Relaxed structures: La2O2Se

A uniaxial stress strained La2O2Se along [0001]. Positive strain is tensile. The atoms and the rest of the lattice relaxed, so that the only stress is the imposed one.

La2O2Se (P-3m1), relaxed in PBEsol (VASP):
{"group": "P-3m1", "cell": {"a": 4.046, "c": 7.093}, "sites": [["La", "2d", "1/3", "2/3", 0.2877], ["O", "2d", "1/3", "2/3", 0.6244], ["Se", "1a", 0, 0, 0]]}

La2O2Se (P-3m1), relaxed in BLYP (Quantum ESPRESSO):
{"group": "P-3m1", "cell": {"a": 4.163, "c": 7.295}, "sites": [["La", "2d", "1/3", "2/3", 0.2891], ["O", "2d", "1/3", "2/3", 0.6235], ["Se", "1a", 0, 0, 0]]}

La2O2Se (P-3m1), +0.75% uniaxial strain along [0001], relaxed in PBEsol (VASP):
{"group": "P-3m1", "cell": {"a": 4.037, "c": 7.147}, "sites": [["La", "2d", "1/3", "2/3", 0.288], ["O", "2d", "1/3", "2/3", 0.624], ["Se", "1a", 0, 0, 0]]}

La2O2Se (P-3m1), +1.5% uniaxial strain along [0001], relaxed in PBEsol (VASP):
{"group": "P-3m1", "cell": {"a": 4.029, "c": 7.2}, "sites": [["La", "2d", "1/3", "2/3", 0.2883], ["O", "2d", "1/3", "2/3", 0.6236], ["Se", "1a", 0, 0, 0]]}

La2O2Se (P-3m1), +2.25% uniaxial strain along [0001], relaxed in PBEsol (VASP):
{"group": "P-3m1", "cell": {"a": 4.02, "c": 7.253}, "sites": [["La", "2d", "1/3", "2/3", 0.2886], ["O", "2d", "1/3", "2/3", 0.6232], ["Se", "1a", 0, 0, 0]]}

La2O2Se (P-3m1), +2.25% uniaxial strain along [0001], relaxed in BLYP (Quantum ESPRESSO):
{"group": "P-3m1", "cell": {"a": 4.136, "c": 7.459}, "sites": [["La", "2d", "1/3", "2/3", 0.2898], ["O", "2d", "1/3", "2/3", 0.623], ["Se", "1a", 0, 0, 0]]}

La2O2Se (P-3m1), +2.25% uniaxial strain along [0001], other dimensions held, relaxed in PBEsol (VASP):
{"group": "P-3m1", "cell": {"a": 4.046, "c": 7.253}, "sites": [["La", "2d", "1/3", "2/3", 0.2891], ["O", "2d", "1/3", "2/3", 0.6229], ["Se", "1a", 0, 0, 0]]}
